Computed properties of Rb2Cs2PCl (R-3m)

This crystal was derived from Rb2K2PCl (R-3m; itself made from Rb2Te by substitution) by replacing K by Cs.

The geometry is from PBE (GPAW, 500 eV cutoff) under symmetry constraints. Values from the machine-learned potential PET-OMat-S follow a separate relaxation.

Computing times, on virtual CPUs of a shared server
Method | k-points | One run
PBE (GPAW) | 8×8×8 | 4.2 min on 6 CPUs
PET-OMat-S | n/a | under 1 s on 1 CPU
One run is the wall time to compute the 6-atom cell from scratch, at fixed geometry with those k-points, plus any analysis of its bands, orbitals and charges, which differs between methods.

The formation energy's elemental references include orthorhombic P.

The crystal is trigonal (R-3m). Its primitive cell in fractional coordinates:
a, b, c = 5.969, 5.969, 10.039 Å; α, β, γ = 107.29°, 107.29°, 60°
P 0 0 0
Cl 0.5 0.5 0.5
Cs 0.1186 0.1186 0.3558
Cs 0.8814 0.8814 0.6442
Rb 0.3618 0.3618 0.0853
Rb 0.6382 0.6382 0.9147

Band gap (eV): PBE gives 0.04
Formation energy (eV/atom): PBE gives −0.766, PET-OMat-S gives −0.792
Volume per atom (Å³): PBE gives 48.49, PET-OMat-S gives 48.70
Bulk modulus (GPa): PET-OMat-S gives 9

At 0 K, PET-OMat-S finds no imaginary vibration in a supercell of 24 atoms.